Relaxed structures: LaAlO3

Biaxial strain was applied to LaAlO3 in the (001) plane. Positive strain is tensile. Indices refer to the conventional cell of the ordered crystal (I4/mcm). The atoms and the rest of the lattice relaxed, so that the only stress is the imposed one.

LaAlO3 (I4/mcm), +1% biaxial strain in the (001) plane, relaxed in PBE (VASP):
{"group": "I4/mcm", "cell": {"a": 5.441, "c": 7.614}, "sites": [["Al", "4c", 0, 0, 0], ["La", "4b", 0, 0.5, 0.25], ["O", "4a", 0, 0, 0.25], ["O", "8h", 0.2171, 0.2829, 0]]}

LaAlO3 (I4/mcm), +2% biaxial strain in the (001) plane, relaxed in PBE (VASP):
{"group": "I4/mcm", "cell": {"a": 5.495, "c": 7.56}, "sites": [["Al", "4c", 0, 0, 0], ["La", "4b", 0, 0.5, 0.25], ["O", "4a", 0, 0, 0.25], ["O", "8h", 0.2167, 0.2833, 0]]}

LaAlO3 (I4/mcm), +3% biaxial strain in the (001) plane, relaxed in PBE (VASP):
{"group": "I4/mcm", "cell": {"a": 5.549, "c": 7.51}, "sites": [["Al", "4c", 0, 0, 0], ["La", "4b", 0, 0.5, 0.25], ["O", "4a", 0, 0, 0.25], ["O", "8h", 0.2157, 0.2843, 0]]}

LaAlO3 (I4/mcm), +3% biaxial strain in the (001) plane, other dimensions held, relaxed in PBE (VASP):
{"group": "I4/mcm", "cell": {"a": 5.549, "c": 7.672}, "sites": [["Al", "4c", 0, 0, 0], ["La", "4b", 0, 0.5, 0.25], ["O", "4a", 0, 0, 0.25], ["O", "8h", 0.2124, 0.2876, 0]]}
